Relaxed structures: Sc2Sn2O7

Hydrostatic pressure was applied to Sc2Sn2O7. The atoms and the lattice relaxed at each pressure.

Sc2Sn2O7 (Fd-3m), relaxed in PBEsol (GPAW):
{"group": "Fd-3m", "origin": 2, "cell": {"a": 10.083}, "sites": [["O", "8b", 0.125, 0.125, 0.625], ["O", "48f", 0.0972, 0.375, 0.375], ["Sc", "16d", 0, 0, 0.5], ["Sn", "16c", 0, 0, 0]]}

Sc2Sn2O7 (Fd-3m), at 3 GPa, relaxed in PBEsol (GPAW):
{"group": "Fd-3m", "origin": 2, "cell": {"a": 10.031}, "sites": [["O", "8b", 0.125, 0.125, 0.625], ["O", "48f", 0.0977, 0.375, 0.375], ["Sc", "16d", 0, 0, 0.5], ["Sn", "16c", 0, 0, 0]]}

Sc2Sn2O7 (Fd-3m), at 6 GPa, relaxed in PBEsol (GPAW):
{"group": "Fd-3m", "origin": 2, "cell": {"a": 9.982}, "sites": [["O", "8b", 0.125, 0.125, 0.625], ["O", "48f", 0.0982, 0.375, 0.375], ["Sc", "16d", 0, 0, 0.5], ["Sn", "16c", 0, 0, 0]]}

Sc2Sn2O7 (Fd-3m), at 12 GPa, relaxed in PBEsol (GPAW):
{"group": "Fd-3m", "origin": 2, "cell": {"a": 9.893}, "sites": [["O", "8b", 0.125, 0.125, 0.625], ["O", "48f", 0.0992, 0.375, 0.375], ["Sc", "16d", 0, 0, 0.5], ["Sn", "16c", 0, 0, 0]]}
